Relaxed structures: HfPtSSe3

One point defect at a time was put into HfPtSSe3: Hf vacancy; S-on-Pt antisite. The perfect cell has 24 atoms. Its lattice was held, and the atoms relaxed.

A neutral Hf vacancy in HfPtSSe3 (Pm), 24-atom cell, spin-polarized, relaxed in PBE+D3(BJ) (VASP):
23
Lattice="-5.7173 0 5.9991 5.8116 0 6.0835 -5.7645 7.3638 -0.0422" pbc="T T T"
Se -4.421 5.486 2.081
Pt 0.055 0.026 3.137
Pt -5.861 3.665 3.136
Pt 0.055 3.656 3.137
S -7.263 5.583 3.822
S -1.434 1.841 3.874
S -1.498 5.462 3.864
Se -4.223 0.162 5.121
Se -4.223 3.52 5.121
Se 1.793 3.702 5.099
Se -3.972 7.343 5.057
Hf -5.742 5.487 5.71
Hf 0.062 1.841 5.768
Hf 0.022 5.559 5.752
Se -7.085 3.601 7.034
Se -1.452 0.01 7.088
Se 4.443 0.081 7.119
Se -1.452 3.672 7.088
Se -4.374 5.56 8.122
Se -4.197 1.841 8.207
Se 1.338 1.841 8.238
Pt -0.05 0.016 9.219
S -1.367 1.841 10.01

A neutral S-on-Pt antisite in HfPtSSe3 (Pm), 24-atom cell, relaxed in PBE+D3(BJ) (VASP):
24
Lattice="-5.7173 0 5.9991 5.8116 0 6.0835 -5.7645 7.3638 -0.0422" pbc="T T T"
Se -4.402 5.548 2.042
S 0.009 0 2.936
Pt -5.771 3.723 3.141
Pt -0.007 3.641 3.183
S -7.233 5.504 3.929
S -1.485 5.492 3.88
S -1.468 1.86 3.972
Se -3.984 0 5.04
Se 1.685 0 5.037
Se -3.997 3.683 5.051
Se 1.768 3.68 5.093
Hf -5.724 1.836 5.693
Hf 0.041 5.528 5.736
Hf -5.74 5.467 5.838
Hf 0.024 1.897 5.88
Se 4.286 0 7.074
Se -7.221 3.626 7.097
Se -1.456 3.738 7.139
Se -1.433 0 7.153
Se -4.355 1.816 8.084
Se 1.422 1.845 8.23
Se -4.342 5.518 8.188
Pt 0.026 0 9.231
S -1.438 1.872 9.922
